Crystal record: Mo2ZrCN2 (I4/mmm)

This crystal was derived from Hf2ZrCN2 (I4/mmm; itself made from HfN by substitution) by replacing Hf by Mo.

How was it computed?
Structure relaxed by PBEsol in the program VASP. Relaxed separately: the machine-learned potential PET-OMat-S.

Computing times, on virtual CPUs of a shared server
Method | k-points | One run
PBEsol (VASP) | 11×11×11 | 2.2 min on 1 CPU
PET-OMat-S | n/a | under 1 s on 1 CPU
One run is the wall time to compute the 6-atom cell from scratch, at fixed geometry with those k-points, plus any analysis of its bands, orbitals and charges, which differs between methods.

A machine-learned potential finds that this structure, once disturbed, distorts and gains at least 62 meV per atom. The formation energy's elemental references include diamond-cubic C. The plasma energy is the unscreened one, from the bands' slopes on the Fermi surface, which was sampled on a fine grid of its own, and not on the k-mesh. It is not the plasmon's energy, which is shifted by transitions between bands. Among metals that have been measured, Drude fits to optical data mostly come within 10% of such values for simple and noble metals. They are up to about 40% lower for transition metals and their compounds, and lower still for strongly correlated ones. The mean over directions is a root mean square, and can be far from the value in any one direction: here the values in the basal plane and along c differ by a factor of up to 1.6. The product ρλ of resistivity and mean free path follows from the Fermi surface alone, which was sampled on a fine grid of its own, and not on the k-mesh. It assumes one mean free path λ for all electrons, and gives neither ρ nor λ by itself. The smaller it is, the less resistivity a thin film's or wire's surfaces add. As a guide to real films it is rough: among metals that have been measured, fits to resistivity against thickness match it for some, and are larger for most, at times tenfold. The mean over directions is a harmonic one, and can be far from the value in any one direction: here the values in the basal plane and along c differ by a factor of up to 1.6.

What does the calculation predict?
Property | Method and value
Formation energy (eV/atom) | PBEsol gives −0.559, PET-OMat-S gives −0.468
Volume per atom (Å³) | PBEsol gives 10.73, PET-OMat-S gives 11.00
Drude plasma energy (mean over directions), in eV | PBEsol gives 5.38
Resistivity times mean free path, ρλ (mean over directions), in 10⁻¹⁶ Ω m² | PBEsol gives 8.41

It has no band gap in PBEsol, and the states at the Fermi level are mainly Mo d.

What is known of its stability?
At 0 K, PET-OMat-S finds it unstable, with imaginary vibration in a supercell of 24 atoms (down to 215i cm⁻¹).

Where are the atoms?
The crystal is tetragonal (I4/mmm). Its primitive cell in POSCAR format:
Mo2ZrCN2
1.0
0 -3.1457 0
-3.1457 0 0
1.5729 -1.5729 -6.5068
C N Zr Mo
1 2 1 2
Direct
0.5 0.5 0
0.8254 0.1746 0.3493
0.1746 0.8254 0.6507
0 0 0
0.3426 0.6574 0.3147
0.6574 0.3426 0.6853